Relaxed structures: ZrMoN2

In ZrMoN2, every Mo atom was replaced by Ti, Ru or W. Each began in the structure of ZrMoN2, and the atoms and the lattice relaxed within its symmetry.

ZrRuN2 (R-3m), relaxed in r2SCAN (VASP):
{"group": "R-3m", "cell": {"a": 3.307, "c": 13.482}, "sites": [["N", "6c", 0, 0, 0.2552], ["Ru", "3a", 0, 0, 0], ["Zr", "3b", 0, 0, 0.5]]}

ZrWN2 (R-3m), unstable to distortion according to a learned potential, relaxed in r2SCAN (VASP):
{"group": "R-3m", "cell": {"a": 3.184, "c": 15.047}, "sites": [["N", "6c", 0, 0, 0.253], ["W", "3a", 0, 0, 0], ["Zr", "3b", 0, 0, 0.5]]}

ZrWN2 (R-3m), unstable to distortion according to a learned potential, relaxed in PBE (CP2K):
{"group": "R-3m", "cell": {"a": 3.172, "c": 15.138}, "sites": [["N", "6c", 0, 0, 0.2545], ["W", "3a", 0, 0, 0], ["Zr", "3b", 0, 0, 0.5]]}

ZrTiN2 (R-3m), held on the lattice of ZrMoN2, relaxed in r2SCAN (VASP):
{"group": "R-3m", "cell": {"a": 3.198, "c": 14.979}, "sites": [["N", "6c", 0, 0, 0.2546], ["Ti", "3a", 0, 0, 0], ["Zr", "3b", 0, 0, 0.5]]}
